Monoclinic PdNiTe4 from first principles

The starting structure is that of PdTe2 (P-3m1), with 1/2 of the Pd replaced by Ni in one ordered arrangement.

Structure relaxed by PBE in the program GPAW. Relaxed separately: the machine-learned potential SevenNet-l3i5.

Computing times, on virtual CPUs of a shared server
Method | k-points | One run
PBE (GPAW) | 10×10×10 | 8.6 min on 8 CPUs
SevenNet-l3i5 | n/a | under 1 s on 1 CPU
One run is the wall time to compute the 6-atom cell from scratch, at fixed geometry with those k-points, plus any analysis of its bands, orbitals and charges, which differs between methods.

The density of states is a broadened average over interpolated bands, and can be 20% or more from the value at the Fermi level itself. The properties listed below are for a state with no moment on Ni.

data_PdNiTe4
_symmetry_space_group_name_H-M 'C2/m'
_symmetry_Int_Tables_number 12
_cell_length_a 12.564
_cell_length_b 3.976
_cell_length_c 6.947
_cell_angle_alpha 90
_cell_angle_beta 123.39
_cell_angle_gamma 90
loop_
_atom_site_label
_atom_site_fract_x
_atom_site_fract_y
_atom_site_fract_z
Ni1 0 0 0
Pd1 0 0.5 0.5
Te1 0.3747 0 0.0324
Te2 0.1289 0 0.4467

Method | Formation energy (eV/atom) | Volume per atom (Å³) | Bulk modulus (GPa) | Density of states at E_F (states/eV per atom)
PBE | −0.275 | 24.14 | n/a | 0.51
SevenNet-l3i5 | −0.298 | 24.22 | 47 | n/a

It has no band gap in PBE, and the states at the Fermi level are mainly Te p and Ni d.

At 0 K, SevenNet-l3i5 finds no imaginary vibration in a supercell of 48 atoms.